In4Al2Ga2N7P (Pm)

In4Al2Ga2N7P was built from In4Ga4N7P (Pm; itself made from GaN by substitution) by replacing 50% of the Ga by Al in an ordered pattern.

How was it computed?
We optimised the atoms and lattice with plane-wave PBE in VASP, keeping the symmetry. For comparison we relaxed it with the machine-learned potential PET-OMat-S.

Computing times, on virtual CPUs of a shared server
Method | k-points | One run
PBE (VASP) | 3×7×3 | 3.6 min on 2 CPUs
r2SCAN (VASP) | 3×7×3 | 6.3 min on 2 CPUs
PET-OMat-S | n/a | under 1 s on 1 CPU
One run is the wall time to compute the 16-atom cell from scratch, at fixed geometry with those k-points, plus any analysis of its bands, orbitals and charges, which differs between methods.

The formation energy's elemental references include orthorhombic P.

What does the calculation predict?
Formation energy (eV/atom): PBE gives −0.309, PET-OMat-S gives −0.356
Volume per atom (Å³): PBE gives 14.48, PET-OMat-S gives 14.49
Bulk modulus (GPa): PET-OMat-S gives 127

It has no band gap in PBE.

What is known of its stability?
At 0 K, PET-OMat-S finds no imaginary vibration in a supercell of 64 atoms. Its PBE energy of mixing from In4Ga4N7P and In4Al4N7P in the Pm structure is −6 meV/atom.

Where are the atoms?
The crystal is monoclinic (Pm). Its primitive cell in POSCAR format:
In4Al2Ga2N7P
1.0
8.3307 0 0.0684
0 3.4402 0
-0.446 0 8.0816
N P Al Ga In
7 1 2 2 4
Direct
0.5149 0 0.6498
0.646 0.5 0.9558
0.2358 0.5 0.8918
0.3921 0 0.2584
0.1648 0.5 0.4735
0.6968 0.5 0.3806
0.8758 0 0.7211
0.9695 0 0.1754
0.6745 0 0.8282
0.1941 0 0.3654
0.7899 0.5 0.1594
0.5811 0 0.4199
0.3604 0.5 0.6692
0.4142 0.5 0.0944
0.0803 0 0.8981
0.9098 0.5 0.5592